Relaxed structures: TaNO

In TaNO, one N atom in 8 was replaced by C, S or Se. All runs used one cell of 24 atoms, in which the atoms and the lattice relaxed.

C substituting for N in TaNO (P21/c), 1 in 8, spin-polarized, relaxed in PBEsol (VASP):
24
Lattice="4.1042 0.0105 5.0874 -4.971 5.0627 0.0157 -4.9646 -5.0562 -0.01" pbc="T T T"
N -7.159 1.328 0.099
N -2.187 1.282 0.11
O -5.417 -0.867 0.794
O -0.462 -0.848 0.796
Ta -8.648 0.258 1.101
Ta -3.696 0.252 1.109
Ta -1.702 -2.282 1.451
Ta -1.699 2.752 1.458
O -4.959 -3.39 1.745
O -4.955 1.675 1.769
N -3.21 -1.222 2.45
N -3.186 3.827 2.445
N -2.609 -3.827 2.632
N -2.649 1.236 2.646
O -0.871 -1.641 3.326
O -0.893 3.392 3.343
Ta -4.122 -2.794 3.621
Ta -4.119 2.314 3.647
Ta -2.127 -0.226 4.007
Ta 2.847 -0.231 3.991
O -5.377 0.89 4.307
O -0.411 0.877 4.327
C -3.709 -1.28 4.958
N 1.342 -1.273 4.986

S substituting for N in TaNO (P21/c), 1 in 8, relaxed in PBEsol (VASP):
24
Lattice="4.0942 0.0988 5.1444 -5.078 5.132 0.1983 -4.9917 -5.0477 -0.0655" pbc="T T T"
N -2.258 1.31 0.168
N -7.331 1.359 0.285
O -5.497 -0.835 0.793
O -0.466 -0.827 0.794
Ta -3.791 -4.65 1.174
Ta -3.759 0.306 1.189
Ta -1.694 -2.283 1.412
Ta -1.795 2.814 1.676
O -5.087 -3.339 1.832
O -5.037 1.722 1.921
N -3.17 -1.182 2.446
N -2.65 -3.731 2.66
N -3.259 3.97 2.65
N -2.727 1.336 2.807
O -0.839 -1.57 3.307
O -0.966 3.516 3.469
Ta -4.184 -2.785 3.582
Ta -4.22 2.437 3.853
Ta -2.063 -0.163 3.994
Ta 2.839 -0.175 4.058
O -0.466 0.961 4.413
O -5.568 1.122 4.568
N 1.329 -1.19 5.022
S -3.971 -1.056 5.054

Se substituting for N in TaNO (P21/c), 1 in 8, relaxed in PBEsol (VASP):
24
Lattice="4.1074 0.1445 5.1634 -5.1329 5.1796 0.2743 -5.0093 -5.0596 -0.1092" pbc="T T T"
N -2.299 1.31 0.198
N -7.432 1.427 0.365
O -5.523 -0.825 0.779
O -0.471 -0.818 0.786
Ta -3.819 -4.618 1.168
Ta -3.8 0.347 1.218
Ta -1.701 -2.27 1.392
O -5.136 -3.332 1.837
Ta -1.824 2.853 1.768
O -5.081 1.761 1.972
N -3.161 -1.159 2.434
N -2.656 -3.708 2.65
N -3.291 4.04 2.729
N -2.768 1.374 2.869
O -0.819 -1.537 3.286
O -1.004 3.579 3.511
Ta -4.194 -2.786 3.555
Ta -4.259 2.505 3.92
Ta -2.02 -0.151 3.987
Ta 2.848 -0.146 4.073
O -0.514 -3.946 4.367
O -0.492 1.025 4.461
N 1.336 -1.139 5.014
Se -4.071 -0.971 5.056
